Co6IrNi (P-6m2)

Co6IrNi was built from Co6PtNi (P-6m2; itself made from Co3Ni by substitution) by replacing Pt by Ir.

Method
r2SCAN: meta-GGA DFT (VASP), gave the structure
PBEsol: plane-wave DFT (VASP), relaxed for itself
PET-OMat-S: machine-learned potential, relaxed for itself
LAK: meta-GGA DFT (VASP), at the r2SCAN geometry

Computing times, on virtual CPUs of a shared AMD EPYC server
Method | k-points | One run
r2SCAN (VASP) | 9×9×10 | not given
r2SCAN (GPAW) | 9×9×10 | 16 min on 8 CPUs
PBEsol (VASP) | 9×9×10 | not given
LAK (VASP) | 9×9×10 | not given
PET-OMat-S | n/a | under 1 s on 1 CPU
One run is the wall time to compute the 8-atom cell from scratch, at fixed geometry with those k-points, plus any analysis of its bands, orbitals and charges, which differs between methods.

r2SCAN tends to overstate a metal's moments. The density of states is a broadened average over interpolated bands, and can be 20% or more from the value at the Fermi level itself. The spins were started parallel, and another order may lie lower.

Structure
The crystal is hexagonal (P-6m2). Its primitive cell in JSON:
{"lattice_angstrom": [[0.0, 2.531, -4.3839], [0.0, 2.531, 4.3839], [4.052, 0.0, 0.0]], "species": ["Co", "Co", "Co", "Co", "Co", "Co", "Ni", "Ir"], "fractional": [[0.1599, 0.3198, 0.0], [0.8337, 0.1663, 0.5], [0.3327, 0.1663, 0.5], [0.8337, 0.6673, 0.5], [0.1599, 0.8401, 0.0], [0.6802, 0.8401, 0.0], [0.6667, 0.3333, 0.0], [0.3333, 0.6667, 0.5]]}

Properties
Property | r2SCAN | PBEsol | PET-OMat-S | LAK
Formation energy (eV/atom) | −0.014 | 0.004 | 0.003 | n/a
Spin moment per atom (μB) | 1.52 | 1.30 | n/a | 1.59
Volume per atom (Å³) | 11.24 | 10.90 | 11.38 | n/a
Bulk modulus (GPa) | n/a | n/a | 177 | n/a
Density of states at E_F (states/eV per atom) | 0.77 | 0.98 | n/a | 0.69

It has no band gap in r2SCAN, and the states at the Fermi level are mainly Co d.

Stability
At 0 K, PET-OMat-S finds no imaginary vibration in a supercell of 64 atoms.